Crystal record: Ag2TaNbO6 (C2)

Ag2TaNbO6 was derived from Li2TaNbO6 (C2; itself made from LiNbO3 by substitution) by replacing Li by Ag.

Method
The geometry is from PBE (VASP, 520 eV cutoff) under symmetry constraints. Single-point runs followed with the hybrid HSE06@PBE (GPAW) and r2SCAN (VASP). Values from the machine-learned potential SevenNet-l3i5 follow a separate relaxation.

Computing times, on virtual CPUs of a shared server
Method | k-points | One run
PBE (VASP) | 5×5×5 | not given
r2SCAN (VASP) | 5×5×5 | not given
HSE06@PBE (GPAW) | 3×3×3 | 4.8 min on 6 CPUs
SevenNet-l3i5 | n/a | under 1 s on 1 CPU
One run is the wall time to compute the 10-atom cell from scratch, at fixed geometry with those k-points, plus any analysis of its bands, orbitals and charges, which differs between methods.

An atom moved by 1.0 Å as the cell relaxed, so its bonds may not be those that it was built with. The cell's proportions changed by 68% as it relaxed.

Structure
The crystal is monoclinic, C2 (No. 5), with a = 5.539 Å, b = 9.393 Å, c = 6.718 Å, β = 107.0°. Its sites are Ag 2b (0, 0.312, 1/2), 2b (0, 0.688, 1/2); O 4c (0.021, 0.001, 0.820), 4c (0.148, 0.295, 0.825), 4c (0.353, 0.205, 0.175); Nb 2a (0, 0.160, 0); Ta 2a (0, 0.839, 0). Ta has 6 O at 1.97 to 2.05 Å; Nb has 6 O at 1.94 to 2.06 Å.

Properties
Band gap (eV): PBE gives 1.52, HSE06@PBE gives 3.04, r2SCAN gives 1.81
Formation energy (eV/atom): PBE gives −1.963, SevenNet-l3i5 gives −1.871
Volume per atom (Å³): PBE gives 16.71, SevenNet-l3i5 gives 16.92
Harmonic-mean electron mass (m_e): PBE gives 0.741
Harmonic-mean hole mass (m_e): PBE gives 1.42

In PBE the gap is direct; the valence edge is mainly Ag d and O p.

Stability
At 0 K, SevenNet-l3i5 finds a vibration that is very soft or unstable.